Relaxed structures: TiSi

Films of TiSi with (010) faces were cut to different thicknesses. Each has the bulk's composition, and bare surfaces. The in-plane lattice was held at the bulk's, and all atoms relaxed.

The (010) surface of TiSi (Cmmm), 12.7 Å film, relaxed in PBE (GPAW):
12
Lattice="3.6449 0 0 0 3.8025 0 0 0 23.549" pbc="T T F"
Ti 1.822 0 6.444
Si 0 1.901 6.568
Ti 0 0 8.545
Si 1.822 1.901 8.546
Ti 1.822 0 10.681
Si 0 1.901 10.761
Si 1.822 1.901 12.788
Ti 0 0 12.868
Ti 1.822 0 15.004
Si 0 1.901 15.003
Si 1.822 1.901 16.981
Ti 0 0 17.105
